Relaxed structures: ZnGa2SnN4

In ZnGa2SnN4, a fraction x of the Ga atoms was replaced by In. Every composition used one cell of 8 atoms with 2 of these sites, and the atoms and the lattice relaxed.

ZnGa2SnN4 (Pmm2), relaxed in PBEsol (VASP):
{"group": "Pmm2", "cell": {"a": 3.279, "b": 6.544, "c": 4.63}, "sites": [["Ga", "2g", 0, 0.2334, 0.9989], ["N", "1a", 0, 0, 0.2414], ["N", "1b", 0, 0.5, 0.2297], ["N", "2h", 0.5, 0.2463, 0.7669], ["Sn", "1d", 0.5, 0.5, 0.5077], ["Zn", "1c", 0.5, 0, 0.4897]]}

ZnGa2SnN4 (Pmm2), relaxed in GAM (VASP):
{"group": "Pmm2", "cell": {"a": 3.35, "b": 6.71, "c": 4.744}, "sites": [["Ga", "2g", 0, 0.2337, 0.9987], ["N", "1a", 0, 0, 0.2347], ["N", "1b", 0, 0.5, 0.2388], ["N", "2h", 0.5, 0.2495, 0.7655], ["Sn", "1d", 0.5, 0.5, 0.5103], ["Zn", "1c", 0.5, 0, 0.4879]]}

ZnGa2SnN4 (Pmm2), relaxed in WC (SIESTA):
{"group": "Pmm2", "cell": {"a": 3.299, "b": 6.584, "c": 4.653}, "sites": [["Ga", "2g", 0, 0.2321, 0.9991], ["N", "1a", 0, 0, 0.2439], ["N", "1b", 0, 0.5, 0.2271], ["N", "2h", 0.5, 0.2443, 0.7665], ["Sn", "1d", 0.5, 0.5, 0.5082], ["Zn", "1c", 0.5, 0, 0.4896]]}

ZnInGaSnN4 (Pm), relaxed in GAM (VASP):
{"group": "Pm", "cell": {"a": 4.846, "b": 3.438, "c": 6.917, "beta": 90.15}, "sites": [["Ga", "1a", 0.0045, 0, 0.7619], ["In", "1a", 0.9974, 0, 0.234], ["N", "1a", 0.2488, 0, 0.9819], ["N", "1a", 0.2506, 0, 0.5151], ["N", "1b", 0.7256, 0.5, 0.2529], ["N", "1b", 0.7755, 0.5, 0.7499], ["Sn", "1b", 0.5109, 0.5, 0.5113], ["Zn", "1b", 0.4866, 0.5, 0.9931]]}

ZnInGaSnN4 (Pm), relaxed in WC (SIESTA):
{"group": "Pm", "cell": {"a": 4.748, "b": 3.386, "c": 6.804, "beta": 90.0}, "sites": [["Ga", "1a", 0.997, 0, 0.764], ["In", "1a", 0.0002, 0, 0.2305], ["N", "1a", 0.7403, 0, 0.9794], ["N", "1a", 0.7599, 0, 0.5158], ["N", "1b", 0.2227, 0.5, 0.7564], ["N", "1b", 0.2784, 0.5, 0.2483], ["Sn", "1b", 0.4911, 0.5, 0.5138], ["Zn", "1b", 0.5105, 0.5, 0.9918]]}

ZnIn2SnN4 (Pmm2), relaxed in GAM (VASP):
{"group": "Pmm2", "cell": {"a": 3.53, "b": 7.09, "c": 4.974}, "sites": [["In", "2g", 0, 0.2378, 0.9997], ["N", "1a", 0, 0, 0.2631], ["N", "1b", 0, 0.5, 0.2643], ["N", "2h", 0.5, 0.2529, 0.7384], ["Sn", "1d", 0.5, 0.5, 0.5113], ["Zn", "1c", 0.5, 0, 0.4853]]}
